Sn5SiN8 (Pm)

Sn5SiN8 was derived from Si3N4 (P63/m) by replacing 83.3% of the Si by Sn in an ordered pattern.

The geometry is from r2SCAN (our DFT code, 500 eV cutoff) under symmetry constraints. Single-point runs followed with the hybrid HSE06 (VASP). Values from PBEsol (our DFT code) and the machine-learned potential PET-MAD-S 1.6 follow a separate relaxation.

Computing times, on virtual CPUs of a shared AMD EPYC server
Method | k-points | One run
r2SCAN (our DFT code) | 4×4×8 | 2.4 min on 1 CPU
PBEsol (our DFT code) | 4×4×8 | 96 s on 1 CPU
MVS (VASP) | 4×4×8 | not given
DD-RSH-CAM (VASP) | 2×2×5 | not given
HSE06 (VASP) | 2×2×5 | not given
PET-MAD-S 1.6 | n/a | under 1 s on 1 CPU
One run is the wall time to compute the 14-atom cell from scratch, at fixed geometry with those k-points, plus any analysis of its bands, orbitals and charges, which differs between methods. One run of DD-RSH-CAM (VASP) leaves out the run for its permittivity.

The crystal is monoclinic (Pm). Its primitive cell in fractional coordinates:
a, b, c = 8.689, 8.483, 3.338 Å; α, β, γ = 90°, 90°, 119.66°
N 0.3247 0.6517 0.75
N 0.6943 0.3389 0.25
N 0.668 0.6644 0.75
N 0.2839 0.2898 0.25
N 0.6973 0.008 0.25
N 0.3811 0.009 0.75
N 0.9467 0.3013 0.75
N 0.0261 0.7404 0.25
Sn 0.5843 0.8555 0.75
Sn 0.4305 0.1625 0.25
Sn 0.1598 0.7535 0.75
Sn 0.2172 0.3784 0.75
Sn 0.7572 0.6041 0.25
Si 0.8288 0.2425 0.25

Si has 4 N at 1.73 to 1.89 Å; Sn has 4 N at 2.00 to 2.11 Å.

Method | Band gap (eV) | Formation energy (eV/atom) | Volume per atom (Å³) | Harmonic-mean electron mass (m_e)
r2SCAN | 0.93 | 0.039 | 15.27 | 0.173
HSE06 | 1.79 | n/a | n/a | n/a
PBEsol | 0.50 | 0.050 | 15.16 | 0.157
PET-MAD-S 1.6 | n/a | 0.027 | 15.33 | n/a

In r2SCAN the gap is nearly direct; the valence edge is mainly N p; the conduction edge is mainly Sn s and N s.

At 0 K, r2SCAN finds a vibration that is very soft or unstable. In r2SCAN it is unstable against its elements.